Relaxed structures: In4GaAlP6

In In4GaAlP6, every P atom was replaced by N, As or Sb. Each began in the structure of In4GaAlP6, and the atoms and the lattice relaxed within its symmetry.

In4GaAlP6 (Cm), relaxed in LDA (SIESTA):
{"group": "Cm", "cell": {"a": 17.633, "b": 4.038, "c": 8.076, "beta": 103.24}, "sites": [["Al", "2a", 0.4999, 0.5, 0.5], ["Ga", "2a", 0.0001, 0, 0], ["In", "2a", 0.1625, 0.5, 0.3308], ["In", "2a", 0.1625, 0.5, 0.8317], ["In", "2a", 0.3374, 0, 0.6684], ["In", "2a", 0.3376, 0, 0.1691], ["P", "2a", 0.0742, 0, 0.2871], ["P", "2a", 0.0743, 0, 0.7872], ["P", "2a", 0.2498, 0.5, 0.6249], ["P", "2a", 0.2502, 0.5, 0.1251], ["P", "2a", 0.4254, 0, 0.9626], ["P", "2a", 0.426, 0, 0.4632]]}

In4GaAlN6 (Cm), relaxed in PBEsol (VASP):
{"group": "Cm", "cell": {"a": 14.881, "b": 3.383, "c": 6.769, "beta": 103.15}, "sites": [["Al", "2a", 0.0003, 0, 0.5003], ["Ga", "2a", 0.4997, 0.5, 0.9997], ["In", "2a", 0.1591, 0.5, 0.3314], ["In", "2a", 0.16, 0.5, 0.8282], ["In", "2a", 0.3401, 0, 0.1715], ["In", "2a", 0.3407, 0, 0.6689], ["N", "2a", 0.0663, 0.5, 0.5337], ["N", "2a", 0.0702, 0.5, 0.0346], ["N", "2a", 0.2492, 0, 0.3753], ["N", "2a", 0.2508, 0, 0.8747], ["N", "2a", 0.4316, 0.5, 0.2213], ["N", "2a", 0.4318, 0.5, 0.7104]]}

In4GaAlN6 (Cm), relaxed in LDA (SIESTA):
{"group": "Cm", "cell": {"a": 14.811, "b": 3.366, "c": 6.733, "beta": 103.14}, "sites": [["Al", "2a", 0.0004, 0, 0.5004], ["Ga", "2a", 0.4996, 0.5, 0.9996], ["In", "2a", 0.1588, 0.5, 0.3315], ["In", "2a", 0.1598, 0.5, 0.8278], ["In", "2a", 0.3404, 0, 0.1718], ["In", "2a", 0.3411, 0, 0.669], ["N", "2a", 0.0659, 0.5, 0.5335], ["N", "2a", 0.0702, 0.5, 0.0345], ["N", "2a", 0.2491, 0, 0.3754], ["N", "2a", 0.2509, 0, 0.8746], ["N", "2a", 0.4318, 0.5, 0.2218], ["N", "2a", 0.432, 0.5, 0.7102]]}

In4GaAlAs6 (Cm), relaxed in PBEsol (VASP):
{"group": "Cm", "cell": {"a": 18.345, "b": 4.207, "c": 8.413, "beta": 103.26}, "sites": [["Al", "2a", 0.4999, 0.5, 0.5], ["As", "2a", 0.0747, 0, 0.2871], ["As", "2a", 0.0748, 0, 0.7875], ["As", "2a", 0.2499, 0.5, 0.6249], ["As", "2a", 0.2502, 0.5, 0.1251], ["As", "2a", 0.425, 0, 0.9624], ["As", "2a", 0.4255, 0, 0.4629], ["Ga", "2a", 0, 0, 0.9999], ["In", "2a", 0.1627, 0.5, 0.3309], ["In", "2a", 0.1628, 0.5, 0.8318], ["In", "2a", 0.3371, 0, 0.6684], ["In", "2a", 0.3374, 0, 0.169]]}

In4GaAlAs6 (Cm), relaxed in LDA (SIESTA):
{"group": "Cm", "cell": {"a": 18.25, "b": 4.188, "c": 8.376, "beta": 103.27}, "sites": [["Al", "2a", 0.4999, 0.5, 0.5], ["As", "2a", 0.0748, 0, 0.2875], ["As", "2a", 0.0749, 0, 0.7873], ["As", "2a", 0.2498, 0.5, 0.6249], ["As", "2a", 0.2502, 0.5, 0.1252], ["As", "2a", 0.4248, 0, 0.9622], ["As", "2a", 0.4256, 0, 0.4629], ["Ga", "2a", 0.0001, 0, 0.9999], ["In", "2a", 0.1627, 0.5, 0.3309], ["In", "2a", 0.1629, 0.5, 0.832], ["In", "2a", 0.3371, 0, 0.668], ["In", "2a", 0.3373, 0, 0.1692]]}

In4GaAlSb6 (Cm), relaxed in PBEsol (VASP):
{"group": "Cm", "cell": {"a": 19.683, "b": 4.524, "c": 9.048, "beta": 103.28}, "sites": [["Al", "2a", 0.5, 0.5, 0.4999], ["Ga", "2a", 0.0001, 0, 0.0001], ["In", "2a", 0.1631, 0.5, 0.8317], ["In", "2a", 0.1637, 0.5, 0.3314], ["In", "2a", 0.3366, 0, 0.6692], ["In", "2a", 0.3366, 0, 0.1676], ["Sb", "2a", 0.076, 0.5, 0.0382], ["Sb", "2a", 0.0764, 0.5, 0.5378], ["Sb", "2a", 0.2496, 0, 0.8751], ["Sb", "2a", 0.2503, 0, 0.3751], ["Sb", "2a", 0.4237, 0.5, 0.2106], ["Sb", "2a", 0.4238, 0.5, 0.7132]]}

In4GaAlSb6 (Cm), relaxed in LDA (SIESTA):
{"group": "Cm", "cell": {"a": 19.563, "b": 4.497, "c": 8.993, "beta": 103.28}, "sites": [["Al", "2a", 0, 0, 0.5], ["Ga", "2a", 0, 0, 0.0001], ["In", "2a", 0.1632, 0.5, 0.8317], ["In", "2a", 0.1637, 0.5, 0.3317], ["In", "2a", 0.3365, 0, 0.6691], ["In", "2a", 0.3366, 0, 0.1675], ["Sb", "2a", 0.0762, 0.5, 0.0384], ["Sb", "2a", 0.0764, 0.5, 0.5379], ["Sb", "2a", 0.2496, 0, 0.875], ["Sb", "2a", 0.2504, 0, 0.375], ["Sb", "2a", 0.4237, 0.5, 0.2108], ["Sb", "2a", 0.4237, 0.5, 0.7129]]}

In4GaAlAs6 (Cm), held on the lattice of In4GaAlP6, relaxed in PBEsol (VASP):
{"group": "Cm", "cell": {"a": 17.698, "b": 4.051, "c": 8.103, "beta": 103.23}, "sites": [["Al", "2a", 0.0001, 0, 0.4999], ["As", "2a", 0.0739, 0, 0.286], ["As", "2a", 0.0743, 0, 0.7872], ["As", "2a", 0.2497, 0.5, 0.6247], ["As", "2a", 0.2504, 0.5, 0.1256], ["As", "2a", 0.4256, 0, 0.9626], ["As", "2a", 0.4263, 0, 0.4638], ["Ga", "2a", 0.4999, 0.5, 0.9992], ["In", "2a", 0.1623, 0.5, 0.3306], ["In", "2a", 0.1627, 0.5, 0.8322], ["In", "2a", 0.3372, 0, 0.6684], ["In", "2a", 0.3379, 0, 0.1696]]}

In4GaAlAs6 (Cm), held on the lattice of In4GaAlP6, relaxed in LDA (SIESTA):
{"group": "Cm", "cell": {"a": 17.633, "b": 4.038, "c": 8.076, "beta": 103.24}, "sites": [["Al", "2a", 0, 0, 0.5], ["As", "2a", 0.0736, 0.5, 0.5363], ["As", "2a", 0.0747, 0.5, 0.0377], ["As", "2a", 0.2497, 0, 0.8744], ["As", "2a", 0.2503, 0, 0.3753], ["As", "2a", 0.4257, 0.5, 0.2131], ["As", "2a", 0.426, 0.5, 0.7131], ["Ga", "2a", 0, 0, 0.0005], ["In", "2a", 0.1622, 0.5, 0.8302], ["In", "2a", 0.1627, 0.5, 0.3321], ["In", "2a", 0.3374, 0, 0.1678], ["In", "2a", 0.3377, 0, 0.6694]]}
